Monoclinic Pb2H2Cl4 from first principles

Pb2H2Cl4 was modelled from C2H2Cl4 (P21/c) by replacing C by Pb.

Structure relaxed by r2SCAN+rVV10 in our DFT code. Also run on that structure: the hybrid HSE06 (our DFT code). Relaxed separately: rVV10 (our DFT code).

Computing times, on virtual CPUs of a shared AMD EPYC server
Method | k-points | One run
r2SCAN+rVV10 (our DFT code) | 3×3×3 | 53 s on 2 CPUs
r2SCAN+rVV10 (VASP) | 3×3×3 | not given
rVV10 (our DFT code) | 3×3×3 | 36 s on 1 CPU
rMS-RPBEl (VASP) | 3×3×3 | not given
LAK (VASP) | 3×3×3 | not given
DD-r2SCANH (VASP) | 2×2×2 | not given
HSE06 (our DFT code) | 3×3×3 | 74 s on 2 CPUs
One run is the wall time to compute the 16-atom cell from scratch, at fixed geometry with those k-points, plus any analysis of its bands, orbitals and charges, which differs between methods. One run of DD-r2SCANH (VASP) leaves out the run for its permittivity. Semilocal runs correct the energies, forces and stresses of HSE06 (our DFT code) for a coarse k-mesh, and a single run's time leaves them out.

An atom moved by 2.2 Å as the cell relaxed, so its bonds may not be those that it was built with. The cell's proportions changed by 59% as it relaxed. Spin-orbit coupling is left out of the properties listed below, though the crystal holds Pb. The HSE06 k-mesh is coarse, which can put its gap about 0.05 eV off.

Band gap (eV): r2SCAN+rVV10 gives 1.04, HSE06 gives 1.39, rVV10 gives 0.63
Formation energy (eV/atom): r2SCAN+rVV10 gives −0.696, rVV10 gives −0.663
Volume per atom (Å³): r2SCAN+rVV10 gives 25.70, rVV10 gives 26.19
Bulk modulus (GPa): rVV10 gives 14

In r2SCAN+rVV10 the gap is indirect; the valence edge is mainly Pb p and Cl p; the conduction edge is mainly Pb p. The hybrid DD-r2SCANH in the program VASP disagrees on the band gap, giving 2.03 eV.

At 0 K, rVV10 finds no imaginary vibration at the zone centre.

The crystal is monoclinic (P21/c). Its primitive cell in extended XYZ format, in Å:
16
Lattice="9.2221 0 -1.0072 0 5.7368 0 -3.9421 0 8.2031" pbc="T T T"
H 5.551 3.695 0.4
H 1.7 0.827 2.694
H -0.271 2.042 6.796
H 3.58 4.91 4.502
Pb 7.736 2.991 -0.494
Pb -0.485 0.123 3.588
Pb -2.456 2.746 7.69
Pb 5.765 5.614 3.608
Cl 7.728 0.146 -0.01
Cl -0.476 3.014 3.105
Cl -2.447 5.591 7.206
Cl 5.757 2.723 4.091
Cl 2.532 4.252 5.013
Cl 0.777 1.383 6.284
Cl 2.748 1.485 2.183
Cl 4.503 4.353 0.912